Computed properties of YVNO (R3m)

YVNO was built from ScVNO (R3m; itself made from ZrN by substitution) by replacing Sc by Y.

VASP relaxed the cell in PBEsol, with PBE PAW potentials (N, O, V_sv, Y_sv), a 520 eV cutoff, Gaussian smearing of 0.1 eV. That geometry also served for r2SCAN (VASP). A copy was also relaxed with the machine-learned potential MACE-MPA-0.

Computing times, on virtual CPUs of a shared server
Method | k-points | One run
PBEsol (VASP) | 14×14×14 | 4.7 min on 2 CPUs
r2SCAN (VASP) | 14×14×14 | 5.7 min on 6 CPUs
MACE-MPA-0 | n/a | under 1 s on 1 CPU
One run is the wall time to compute the 4-atom cell from scratch, at fixed geometry with those k-points, plus any analysis of its bands, orbitals and charges, which differs between methods.

The density of states is a broadened average over interpolated bands, and can be 20% or more from the value at the Fermi level itself. The Fermi velocity is from interpolated bands, which at times puts it 10 to 20% too low. Bulk YVNO was computed with parallel spins. At its relaxed geometry under PBEsol, the lower of two antiparallel starts ends about 100 meV per magnetic atom lower, so the moment, gap and stability given are not the ground state's.

data_YVNO
_symmetry_space_group_name_H-M 'R3m'
_symmetry_Int_Tables_number 160
_cell_length_a 3.163
_cell_length_b 3.163
_cell_length_c 15.394
_cell_angle_alpha 90
_cell_angle_beta 90
_cell_angle_gamma 120
loop_
_atom_site_label
_atom_site_fract_x
_atom_site_fract_y
_atom_site_fract_z
N1 0 0 0.4866
O1 0 0 0.0083
Y1 0 0 0.2462
V1 0 0 0.7589

Property | Method and value
Formation energy (eV/atom) | PBEsol gives −1.921
Spin moment per atom (μB) | PBEsol gives 0.24, r2SCAN gives 0.56
Volume per atom (Å³) | PBEsol gives 11.11, MACE-MPA-0 gives 12.48
Bulk modulus (GPa) | MACE-MPA-0 gives 131
Density of states at E_F (states/eV per atom) | PBEsol gives 0.82, r2SCAN gives 0.79
Mean Fermi velocity (10⁵ m/s) | PBEsol gives 1.8, r2SCAN gives 1.6

It has no band gap in PBEsol, and the states at the Fermi level are mainly V d.

At 0 K, MACE-MPA-0 finds no imaginary vibration in a supercell of 16 atoms.